Sc4C2Bi (R-3m)

The starting structure is a calculated one from the Alexandria database (agm003454511).

Method
The geometry is from r2SCAN (our DFT code, 500 eV cutoff) under symmetry constraints. Values from PBEsol (our DFT code), the machine-learned potential PET-MAD-S 1.6 and the hybrid HSE06 (our DFT code) follow a separate relaxation.

Computing times, on virtual CPUs of a shared AMD EPYC server
Method | k-points | One run
r2SCAN (our DFT code) | 13×13×13 | 69 s on 2 CPUs
r2SCAN (VASP) | 13×13×13 | not given
PBEsol (our DFT code) | 13×13×13 | 77 s on 1 CPU
TM (VASP) | 13×13×13 | not given
r2SCAN+SOC (our DFT code) | 13×13×13 | 3.2 min on 8 CPUs
HSE06 (our DFT code) | 12×12×12 | 1.8 min on 16 CPUs
PET-MAD-S 1.6 | n/a | under 1 s on 1 CPU
One run is the wall time to compute the 7-atom cell from scratch, at fixed geometry with those k-points, plus any analysis of its bands, orbitals and charges, which differs between methods.

The formation energy's elemental references include diamond-cubic C. HSE06 tends to make a metal's bands too wide and its moments too large, so a GGA is often nearer to measurement. The density of states is a broadened average over interpolated bands, and can be 20% or more from the value at the Fermi level itself. The k-mesh alone can make changes of about 3% in the density of states, so its trend here is hardly resolved.

Structure
{"space_group": "R-3m (No. 166, hexagonal axes)", "abc_angstrom": [3.397, 3.397, 39.03], "angles": [90, 90, 120], "sites": [["C", "6c", 0, 0, 0.4276], ["Sc", "6c", 0, 0, 0.1259], ["Sc", "6c", 0, 0, 0.269], ["Bi", "3a", 0, 0, 0]]}

Properties
Formation energy (eV/atom): r2SCAN gives −0.712, PBEsol gives −0.605, PET-MAD-S 1.6 gives −0.693, HSE06 gives −0.688
Bulk modulus (GPa): PET-MAD-S 1.6 gives 68
Density of states within 0.4 eV of E_F (states/eV per atom): r2SCAN gives 0.56, PBEsol gives 0.61, HSE06 gives 0.43

Stability
At 0 K, PBEsol finds almost no stiffness against one strain.